Computed properties of Nb6WPt (I4/mmm)

The starting structure is a calculated one from the Alexandria database (agm005805406).

We optimised the atoms and lattice with plane-wave r2SCAN in our DFT code, keeping the symmetry. We then ran the hybrid HSE06 (our DFT code) on the result. For comparison we relaxed it with PBEsol (our DFT code) and the machine-learned potential PET-OMAD-S.

Computing times, on virtual CPUs of a shared AMD EPYC server
Method | k-points | One run
r2SCAN (our DFT code) | 8×8×8 | 50 s on 1 CPU
r2SCAN (VASP) | 8×8×8 | not given
PBEsol (our DFT code) | 8×8×8 | 34 s on 1 CPU
r2SCAN+SOC (our DFT code) | 8×8×8 | 1.8 min on 2 CPUs
HSE06 (our DFT code) | 8×8×8 | 70 s on 12 CPUs
PET-OMAD-S | n/a | under 1 s on 1 CPU
One run is the wall time to compute the 8-atom cell from scratch, at fixed geometry with those k-points, plus any analysis of its bands, orbitals and charges, which differs between methods.

HSE06 tends to make a metal's bands too wide and its moments too large, so a GGA is often nearer to measurement. The density of states is a broadened average over interpolated bands, and can be 20% or more from the value at the Fermi level itself.

Formation energy (eV/atom): r2SCAN gives −0.175, PBEsol gives −0.161, PET-OMAD-S gives −0.140
Volume per atom (Å³): r2SCAN gives 17.34, PBEsol gives 16.94, PET-OMAD-S gives 16.96
Bulk modulus (GPa): PBEsol gives 215, PET-OMAD-S gives 182
Density of states at E_F (states/eV per atom): r2SCAN gives 0.72, HSE06 gives 0.58, PBEsol gives 0.76
Shear modulus (GPa): PBEsol gives 72, PET-OMAD-S gives 54
Debye temperature from elasticity (K): PBEsol gives 326, PET-OMAD-S gives 284
Highest phonon at Γ (cm⁻¹): PBEsol gives 245, PET-OMAD-S gives 220

It has no band gap in r2SCAN, and the states at the Fermi level are mainly Nb d. It has none in HSE06 either.

At 0 K, PBEsol finds no imaginary vibration at the zone centre.

The crystal is tetragonal (I4/mmm). Its primitive cell in POSCAR format:
Nb6WPt
1.0
0 4.6084 0
4.6084 0 0
2.3042 2.3042 -6.5336
Nb W Pt
6 1 1
Direct
0.247 0.247 0.5059
0.753 0.753 0.4941
0.6239 0.1239 0.7523
0.3761 0.8761 0.2477
0.1239 0.6239 0.7523
0.8761 0.3761 0.2477
0 0 0
0.5 0.5 0